Eu2Zn2P3 (C2/m)

The starting structure is Materials Project mp-1104145.

Method
VASP relaxed the atoms and the lattice in PBE+U, with PBE PAW potentials (P, Zn, Eu), a 520 eV cutoff, Gaussian smearing of 0.1 eV, U = 6 eV on Eu f and 7×7×7 k-points along the computed cell's own vectors. The spins are collinear and spin–orbit coupling is left out, so no moment has an orbital part. An atom's moment is the part within a sphere round it, so the atoms' moments needn't add up to the cell's. In a test, a search of spin orders like the one below ended with antiparallel spins for three in four known antiferromagnets, and with parallel ones for seven in eight ferromagnets.

Computing times, on virtual CPUs of a shared server
Method | k-points | Work | Runs | Total CPU time
PBE+U (VASP) | 7×7×7 | 1 cell of 14 atoms, relaxed | 8 | 75 h
A total includes any relaxation, mostly from another method's geometry, and further runs for band edges, spin states, other properties or references, whose cells and meshes can differ.

The PBE+U formation energy is against the pure elements, each relaxed by the same method, and has no fitted corrections. In a test on known compounds, such values lay typically 0.05 eV per atom from measured enthalpies, and over 0.18 in one case of ten. It doesn't show whether the crystal is stable against other compounds.

Structure
The crystal is monoclinic (C2/m). Its 14-atom cell in JSON:
{"lattice_angstrom": [[0.0, -4.1448, 0.0], [-7.8616, 2.0724, -0.0068], [-0.9322, 2.0724, -9.2975]], "species": ["P", "P", "P", "P", "P", "P", "Zn", "Zn", "Zn", "Zn", "Eu", "Eu", "Eu", "Eu"], "fractional": [[0.929, 0.9754, 0.8826], [0.071, 0.0246, 0.1174], [0.8498, 0.4941, 0.2055], [0.1502, 0.5059, 0.7945], [0.6111, 0.7638, 0.4583], [0.3889, 0.2362, 0.5417], [0.9589, 0.2331, 0.6847], [0.0411, 0.7669, 0.3153], [0.59, 0.5291, 0.6508], [0.41, 0.4709, 0.3492], [0.7308, 0.1277, 0.334], [0.2692, 0.8723, 0.666], [0.6081, 0.2658, 0.9504], [0.3919, 0.7342, 0.0496]]}

Spin moments in μB, in the same order of atoms:
PBE+U: −0.05 −0.05 −0.04 −0.04 −0.03 −0.03 0.00 0.00 0.00 0.00 6.72 6.72 6.72 6.72

Results
Property | Method and value
Net spin moment of the 14-atom cell | PBE+U gives 28.00 μB
Formation energy | PBE+U gives −0.826 eV/atom
Volume | PBE+U gives 21.64 Å³ per atom

In PBE+U the state given has parallel spins, and no gap or one of under 0.1 eV. Its spins started with sizes of 7 μB on Eu. The crystal was first relaxed from a start with parallel spins, and two other patterns of signs were then tried at that geometry. The first state is the one given. The nearest other had antiparallel spins that cancel, and lay 1 meV per atom of Eu above it. So small a difference leaves the true order open. The relaxation kept the symmetry of the atoms and their starting spins. Any distortions of under 0.02 Å were then averaged out.